Relaxed structures: Na2AgTlCl6

In Na2AgTlCl6, one Tl atom in 4 was replaced by Cd or Pb. All runs used one cell of 40 atoms, in which the atoms and the lattice relaxed.

Na2AgTlCl6 (R3), relaxed in PBEsol:
{"group": "R3", "cell": {"a": 6.868, "c": 18.162}, "sites": [["Ag", "3a", 0, 0, 0.7998], ["Cl", "9b", 0.0101, 0.3838, 0.5621], ["Cl", "9b", 0.0197, 0.6409, 0.0631], ["Na", "3a", 0, 0, 0.0022], ["Na", "3a", 0, 0, 0.5065], ["Tl", "3a", 0, 0, 0.3049]]}

Na2AgTlCl6 (R3), relaxed in HSE06:
{"group": "R3", "cell": {"a": 6.952, "c": 18.461}, "sites": [["Ag", "3a", 0, 0, 0.7903], ["Cl", "9b", 0.0008, 0.3731, 0.5661], ["Cl", "9b", 0.01, 0.7102, 0.3964], ["Na", "3a", 0, 0, 0.5071], ["Na", "3a", 0, 0, 0.9987], ["Tl", "3a", 0, 0, 0.3055]]}

Cd substituting for Tl in Na2AgTlCl6 (R3), 1 in 4, spin-polarized, relaxed in r2SCAN:
{"group": "R3", "cell": {"a": 13.729, "c": 18.315}, "sites": [["Ag", "3a", 0, 0, 0.2007], ["Ag", "9b", 0.1665, 0.334, 0.5316], ["Cd", "3a", 0, 0, 0.6981], ["Cl", "9b", 0.0001, 0.3141, 0.4365], ["Cl", "9b", 0.0043, 0.8198, 0.4347], ["Cl", "9b", 0.0061, 0.6555, 0.6037], ["Cl", "9b", 0.0133, 0.1877, 0.9369], ["Cl", "9b", 0.0167, 0.8524, 0.102], ["Cl", "9b", 0.0247, 0.1633, 0.6075], ["Cl", "9b", 0.1733, 0.4868, 0.9354], ["Cl", "9b", 0.1747, 0.1443, 0.7737], ["Na", "3a", 0, 0, 0.0008], ["Na", "3a", 0, 0, 0.502], ["Na", "9b", 0.004, 0.5046, 0.4932], ["Na", "9b", 0.1654, 0.3395, 0.3323], ["Tl", "9b", 0.1658, 0.8309, 0.0267]]}

Cd substituting for Tl in Na2AgTlCl6 (R3), 1 in 4, spin-polarized, relaxed in PBEsol:
{"group": "R3", "cell": {"a": 13.694, "c": 18.073}, "sites": [["Ag", "3a", 0, 0, 0.1996], ["Ag", "9b", 0.1667, 0.3338, 0.5312], ["Cd", "3a", 0, 0, 0.6985], ["Cl", "9b", 0.0023, 0.3115, 0.4385], ["Cl", "9b", 0.0062, 0.817, 0.4365], ["Cl", "9b", 0.0092, 0.6868, 0.9368], ["Cl", "9b", 0.0106, 0.1902, 0.937], ["Cl", "9b", 0.0193, 0.8569, 0.1038], ["Cl", "9b", 0.0287, 0.1643, 0.608], ["Cl", "9b", 0.1747, 0.1417, 0.7745], ["Cl", "9b", 0.1773, 0.0217, 0.2686], ["Na", "3a", 0, 0, 0.5001], ["Na", "3a", 0, 0, 0.9975], ["Na", "9b", 0.0038, 0.5042, 0.4911], ["Na", "9b", 0.1659, 0.3398, 0.3293], ["Tl", "9b", 0.1661, 0.8312, 0.0275]]}

Pb substituting for Tl in Na2AgTlCl6 (R3), 1 in 4, spin-polarized, relaxed in r2SCAN:
{"group": "R3", "cell": {"a": 13.796, "c": 18.544}, "sites": [["Ag", "3a", 0, 0, 0.2009], ["Ag", "9b", 0.0019, 0.4998, 0.1987], ["Cl", "9b", 0.0009, 0.8185, 0.4343], ["Cl", "9b", 0.0014, 0.3182, 0.4335], ["Cl", "9b", 0.0075, 0.6567, 0.6059], ["Cl", "9b", 0.0129, 0.1631, 0.6006], ["Cl", "9b", 0.0149, 0.1873, 0.9363], ["Cl", "9b", 0.0188, 0.8549, 0.1028], ["Cl", "9b", 0.176, 0.4871, 0.9364], ["Cl", "9b", 0.1783, 0.6958, 0.4429], ["Na", "3a", 0, 0, 0.0015], ["Na", "3a", 0, 0, 0.4975], ["Na", "9b", 0.002, 0.4985, 0.0004], ["Na", "9b", 0.1649, 0.8296, 0.83], ["Pb", "3a", 0, 0, 0.6979], ["Tl", "9b", 0.0006, 0.5011, 0.6936]]}

Pb substituting for Tl in Na2AgTlCl6 (R3), 1 in 4, spin-polarized, relaxed in PBEsol:
{"group": "R3", "cell": {"a": 13.756, "c": 18.318}, "sites": [["Ag", "3a", 0, 0, 0.1998], ["Ag", "9b", 0.0016, 0.4996, 0.1981], ["Cl", "9b", 0.0032, 0.8157, 0.4364], ["Cl", "9b", 0.0039, 0.3156, 0.4355], ["Cl", "9b", 0.0074, 0.6865, 0.9389], ["Cl", "9b", 0.0121, 0.1899, 0.936], ["Cl", "9b", 0.0177, 0.1649, 0.6009], ["Cl", "9b", 0.0215, 0.8597, 0.1045], ["Cl", "9b", 0.1766, 0.0245, 0.2699], ["Cl", "9b", 0.1815, 0.6984, 0.444], ["Na", "3a", 0, 0, 0.4951], ["Na", "3a", 0, 0, 0.9981], ["Na", "9b", 0.0021, 0.4989, 0.9974], ["Na", "9b", 0.1653, 0.8297, 0.8283], ["Pb", "3a", 0, 0, 0.698], ["Tl", "9b", 0.0005, 0.501, 0.6944]]}
